Computed properties of Rb2Na4Ag2SO3 (Pm)

Rb2Na4Ag2SO3 was built from RbNa2AuO2 (Pnnm) by replacing Au by Ag, then replacing 25% of the O by S in an ordered pattern.

Method
Structure relaxed by r2SCAN in a DFT program. Relaxed separately: the hybrid HSE06 and PBEsol.

Computing times, on virtual CPUs of a shared AMD EPYC server
Method | k-points | One run
r2SCAN | 5×3×7 | 1.8 min on 1 CPU
PBEsol | 5×3×7 | 51 s on 1 CPU
r2SCAN+D3(BJ) | 5×3×7 | 71 s on 1 CPU
PBE0+SOC | 3×2×4 | 3.7 min on 8 CPUs
HSE06 | 3×2×4 | 1.7 min on 1 CPU
One run is the wall time to compute the 12-atom cell from scratch, at fixed geometry with those k-points, plus any analysis of its bands, orbitals and charges, which differs between methods. Semilocal runs correct the energies, forces and stresses of PBE0+SOC and HSE06 for a coarse k-mesh, and a single run's time leaves them out.

The formation energy's elemental references include the S8 molecule. The HSE06 k-mesh is coarse, which can put its gap about 0.05 eV off.

Structure
The crystal is monoclinic (Pm). Its primitive cell in fractional coordinates:
a, b, c = 5.805, 10.636, 4.161 Å; α, β, γ = 90°, 90°, 89.98°
S 0.2266 0.6455 0
O 0.7809 0.3159 0
O 0.7341 0.8772 0.5
O 0.2802 0.165 0.5
Na 0.4349 0.2199 0
Na 0.5953 0.8026 0
Na 0.9338 0.26 0.5
Na 0.0197 0.7437 0.5
Rb 0.0022 0.0222 0
Rb 0.502 0.4584 0.5
Ag 0.9866 0.4707 0
Ag 0.5037 0.0188 0.5

Properties
Property | Method and value
Band gap (eV) | r2SCAN gives 2.08, HSE06 gives 2.72, PBEsol gives 1.66
Formation energy (eV/atom) | r2SCAN gives −1.061, HSE06 gives −0.936, PBEsol gives −0.943
Volume per atom (Å³) | r2SCAN gives 21.41, HSE06 gives 21.78, PBEsol gives 21.29
Mean static permittivity | r2SCAN gives 9.5
Bulk modulus (GPa) | HSE06 gives 29, PBEsol gives 29

In r2SCAN the gap is indirect; the valence edge is mainly S p and O p. PBE0 typically makes a semiconductor's gap 0.5 eV too wide. The hybrid PBE0+SOC in a DFT program disagrees on the band gap, giving 3.44 eV.

Stability
At 0 K, r2SCAN finds no imaginary vibration at the zone centre.